Relaxed structures: Ag2PbBr4

Biaxial strain was applied to Ag2PbBr4 in the (010) plane. Positive strain is tensile. Indices refer to the conventional cell of the ordered crystal (C2/m). The atoms and the rest of the lattice relaxed, so that the only stress is the imposed one.

Ag2PbBr4 (C2/m), relaxed in HSE06:
{"group": "C2/m", "cell": {"a": 14.348, "b": 4.561, "c": 7.567, "beta": 104.96}, "sites": [["Ag", "4i", 0.166, 0.5, 0.5943], ["Br", "4i", 0.1217, 0.5, 0.9119], ["Br", "4i", 0.1322, 0, 0.3893], ["Pb", "2a", 0, 0, 0]]}

Ag2PbBr4 (C2/m), -0.75% biaxial strain in the (010) plane, relaxed in PBEsol (doubtful):
{"group": "C2/m", "cell": {"a": 13.318, "b": 4.515, "c": 7.407, "beta": 104.37}, "sites": [["Ag", "4i", 0.1554, 0.5, 0.5892], ["Br", "4i", 0.1288, 0, 0.3973], ["Br", "4i", 0.1339, 0.5, 0.925], ["Pb", "2a", 0, 0, 0]]}

Ag2PbBr4 (C2/m), -0.75% biaxial strain in the (010) plane, relaxed in r2SCAN (doubtful: it relaxed to a cell whose proportions differ from the given one's by over 8%):
{"group": "C2/m", "cell": {"a": 12.579, "b": 4.577, "c": 7.825, "beta": 102.27}, "sites": [["Ag", "4i", 0.1212, 0.5, 0.5508], ["Br", "4i", 0.1283, 0, 0.3772], ["Br", "4i", 0.1301, 0.5, 0.8902], ["Pb", "2a", 0, 0, 0]]}

Ag2PbBr4 (C2/m), -0.75% biaxial strain in the (010) plane, relaxed in HSE06:
{"group": "C2/m", "cell": {"a": 14.197, "b": 4.582, "c": 7.532, "beta": 104.66}, "sites": [["Ag", "4i", 0.1639, 0.5, 0.592], ["Br", "4i", 0.1232, 0.5, 0.9148], ["Br", "4i", 0.1317, 0, 0.3905], ["Pb", "2a", 0, 0, 0]]}

Ag2PbBr4 (C2/m), +0.75% biaxial strain in the (010) plane, relaxed in PBEsol:
{"group": "C2/m", "cell": {"a": 13.519, "b": 4.451, "c": 7.519, "beta": 104.37}, "sites": [["Ag", "4i", 0.1573, 0.5, 0.589], ["Br", "4i", 0.1297, 0, 0.3912], ["Br", "4i", 0.132, 0.5, 0.9173], ["Pb", "2a", 0, 0, 0]]}

Ag2PbBr4 (C2/m), +0.75% biaxial strain in the (010) plane, relaxed in r2SCAN (doubtful: it relaxed to a cell whose proportions differ from the given one's by over 8%):
{"group": "C2/m", "cell": {"a": 12.769, "b": 4.501, "c": 7.943, "beta": 102.27}, "sites": [["Ag", "4i", 0.1203, 0.5, 0.5507], ["Br", "4i", 0.1288, 0.5, 0.885], ["Br", "4i", 0.1291, 0, 0.3724], ["Pb", "2a", 0, 0, 0]]}

Ag2PbBr4 (C2/m), +0.75% biaxial strain in the (010) plane, relaxed in HSE06:
{"group": "C2/m", "cell": {"a": 14.412, "b": 4.528, "c": 7.646, "beta": 104.66}, "sites": [["Ag", "4i", 0.1643, 0.5, 0.5901], ["Br", "4i", 0.1202, 0.5, 0.9053], ["Br", "4i", 0.1332, 0, 0.384], ["Pb", "2a", 0, 0, 0]]}

Ag2PbBr4 (C2/m), +1.5% biaxial strain in the (010) plane, relaxed in PBEsol:
{"group": "C2/m", "cell": {"a": 13.62, "b": 4.421, "c": 7.575, "beta": 104.37}, "sites": [["Ag", "4i", 0.1568, 0.5, 0.5872], ["Br", "4i", 0.1306, 0.5, 0.9124], ["Br", "4i", 0.1309, 0, 0.3875], ["Pb", "2a", 0, 0, 0]]}

Ag2PbBr4 (C2/m), +1.5% biaxial strain in the (010) plane, relaxed in r2SCAN (doubtful: it relaxed to a cell whose proportions differ from the given one's by over 8%):
{"group": "C2/m", "cell": {"a": 12.865, "b": 4.463, "c": 8.002, "beta": 102.27}, "sites": [["Ag", "4i", 0.1199, 0.5, 0.5507], ["Br", "4i", 0.1282, 0.5, 0.8826], ["Br", "4i", 0.1295, 0, 0.3701], ["Pb", "2a", 0, 0, 0]]}

Ag2PbBr4 (C2/m), +1.5% biaxial strain in the (010) plane, relaxed in HSE06:
{"group": "C2/m", "cell": {"a": 14.519, "b": 4.517, "c": 7.703, "beta": 104.66}, "sites": [["Ag", "4i", 0.1612, 0.5, 0.5838], ["Br", "4i", 0.1165, 0.5, 0.896], ["Br", "4i", 0.1356, 0, 0.3784], ["Pb", "2a", 0, 0, 0]]}

Ag2PbBr4 (C2/m), +1.5% biaxial strain in the (010) plane, other dimensions held, relaxed in PBEsol:
{"group": "C2/m", "cell": {"a": 13.62, "b": 4.483, "c": 7.575, "beta": 104.37}, "sites": [["Ag", "4i", 0.1516, 0.5, 0.5782], ["Br", "4i", 0.1267, 0.5, 0.9052], ["Br", "4i", 0.1329, 0, 0.3864], ["Pb", "2a", 0, 0, 0]]}

Ag2PbBr4 (C2/m), +1.5% biaxial strain in the (010) plane, other dimensions held, relaxed in r2SCAN (doubtful: it relaxed to a cell whose proportions differ from the given one's by over 8%):
{"group": "C2/m", "cell": {"a": 12.865, "b": 4.539, "c": 8.002, "beta": 102.27}, "sites": [["Ag", "4i", 0.1205, 0.5, 0.5475], ["Br", "4i", 0.1251, 0.5, 0.8798], ["Br", "4i", 0.1295, 0, 0.3718], ["Pb", "2a", 0, 0, 0]]}

Ag2PbBr4 (C2/m), +1.5% biaxial strain in the (010) plane, other dimensions held, relaxed in HSE06:
{"group": "C2/m", "cell": {"a": 14.519, "b": 4.557, "c": 7.703, "beta": 104.66}, "sites": [["Ag", "4i", 0.1598, 0.5, 0.58], ["Br", "4i", 0.1138, 0.5, 0.8915], ["Br", "4i", 0.1364, 0, 0.3782], ["Pb", "2a", 0, 0, 0]]}
